Relaxed structures: TaNbC2

One point defect at a time was put into TaNbC2: C vacancy; Nb-on-Ta antisite; N interstitial. The perfect cell has 28 atoms. Its lattice was held, and the atoms relaxed.

A neutral C vacancy in TaNbC2 (R-3m), 28-atom cell, relaxed in PBEsol (VASP):
{"group": "R3", "cell": {"a": 8.319, "c": 15.402}, "sites": [["C", "3a", 0, 0, 0.749], ["C", "9b", 0.0474, 0.8095, 0.4151], ["C", "9b", 0.0503, 0.8102, 0.9177], ["C", "9b", 0.1427, 0.4287, 0.7496], ["C", "9b", 0.143, 0.4266, 0.251], ["Nb", "3a", 0, 0, 0.5001], ["Nb", "9b", 0.0477, 0.7993, 0.1629], ["Nb", "9b", 0.1418, 0.4291, 0.5017], ["Ta", "3a", 0, 0, 0.0003], ["Ta", "9b", 0.046, 0.8085, 0.6648], ["Ta", "9b", 0.133, 0.4197, 0.0037]]}

A neutral Nb-on-Ta antisite in TaNbC2 (R-3m), 28-atom cell, relaxed in PBEsol (VASP):
{"group": "R-3", "cell": {"a": 8.319, "c": 15.402}, "sites": [["C", "6c", 0, 0, 0.2515], ["C", "18f", 0.0476, 0.8079, 0.9172], ["C", "18f", 0.0477, 0.81, 0.4157], ["Nb", "3a", 0, 0, 0], ["Nb", "3b", 0, 0, 0.5], ["Nb", "18f", 0.0477, 0.8112, 0.166], ["Ta", "18f", 0.0484, 0.8087, 0.6672]]}

A neutral N interstitial in TaNbC2 (R-3m), 28-atom cell, relaxed in PBEsol (VASP):
29
Lattice="-1.5721 4.5382 -5.1341 4.7162 -0.9076 -5.1341 -3.1441 -3.6305 -5.1341" pbc="T T T"
C -0.037 0.045 -11.566
Ta -0.108 -1.775 -10.262
Ta 1.55 0.926 -10.308
Ta -1.606 0.979 -10.344
C 1.514 -0.876 -9.059
C -1.593 -0.815 -9.084
C -3.172 1.884 -9.055
C -0.004 -3.6 -9.034
C 3.113 1.831 -9.02
C -0.038 1.853 -9.034
Nb -1.514 -2.816 -7.806
Nb -3.253 0.183 -7.828
Nb 1.581 -2.641 -7.734
Nb 3.022 0.03 -7.736
Nb 0.022 0.07 -7.743
Nb 1.57 2.745 -7.741
Nb -1.563 2.792 -7.705
N -2.272 -1.246 -6.832
C -3.35 -1.874 -6.377
C 0.046 -1.782 -6.426
C 3.114 -1.788 -6.437
C -1.579 1.037 -6.429
C 1.518 0.953 -6.416
C -0.022 3.666 -6.429
Ta 1.56 -0.89 -5.182
Ta 4.618 -0.933 -5.143
Ta -0.019 1.882 -5.14
Ta -1.529 -0.809 -5.025
C 0.001 0.06 -3.869
